Relaxed structures: Fe4Pt3Pd2

In Fe4Pt3Pd2, every Pd atom was replaced by Ni or Ag. Each began in the structure of Fe4Pt3Pd2, and the atoms and the lattice relaxed within its symmetry.

Fe4Pt3Ni2 (C2/m), held on the lattice of Fe4Pt3Pd2, spin-polarized, relaxed in PBEsol (VASP):
{"group": "C2/m", "cell": {"a": 8.379, "b": 3.806, "c": 7.98, "beta": 106.64}, "sites": [["Fe", "4i", 0.0038, 0, 0.3307], ["Fe", "4i", 0.1699, 0.5, 0.8952], ["Ni", "4i", 0.1643, 0.5, 0.2169], ["Pt", "2a", 0, 0, 0], ["Pt", "4i", 0.1682, 0.5, 0.5684]]}
